Relaxed structures: PtAu3Bi2Sn2

Hydrostatic pressure was applied to PtAu3Bi2Sn2. The atoms and the lattice relaxed at each pressure.

PtAu3Bi2Sn2 (P3m1), at 0.5 GPa, relaxed in PBE:
{"group": "P3m1", "cell": {"a": 4.453, "c": 11.371}, "sites": [["Au", "1a", 0, 0, 0.1199], ["Au", "1a", 0, 0, 0.3785], ["Au", "1a", 0, 0, 0.6253], ["Bi", "1c", "2/3", "1/3", 0.2508], ["Bi", "1c", "2/3", "1/3", 0.7632], ["Pt", "1a", 0, 0, 0.8782], ["Sn", "1b", "1/3", "2/3", 0.5], ["Sn", "1b", "1/3", "2/3", 0.984]]}

PtAu3Bi2Sn2 (P3m1), at 1 GPa, relaxed in PBE:
{"group": "P3m1", "cell": {"a": 4.444, "c": 11.352}, "sites": [["Au", "1a", 0, 0, 0.1199], ["Au", "1a", 0, 0, 0.3785], ["Au", "1a", 0, 0, 0.6253], ["Bi", "1c", "2/3", "1/3", 0.2507], ["Bi", "1c", "2/3", "1/3", 0.763], ["Pt", "1a", 0, 0, 0.8782], ["Sn", "1b", "1/3", "2/3", 0.5001], ["Sn", "1b", "1/3", "2/3", 0.9843]]}

PtAu3Bi2Sn2 (P3m1), at 2 GPa, relaxed in PBE:
{"group": "P3m1", "cell": {"a": 4.425, "c": 11.318}, "sites": [["Au", "1a", 0, 0, 0.1199], ["Au", "1a", 0, 0, 0.3785], ["Au", "1a", 0, 0, 0.6252], ["Bi", "1c", "2/3", "1/3", 0.2505], ["Bi", "1c", "2/3", "1/3", 0.7626], ["Pt", "1a", 0, 0, 0.8781], ["Sn", "1b", "1/3", "2/3", 0.5002], ["Sn", "1b", "1/3", "2/3", 0.9849]]}
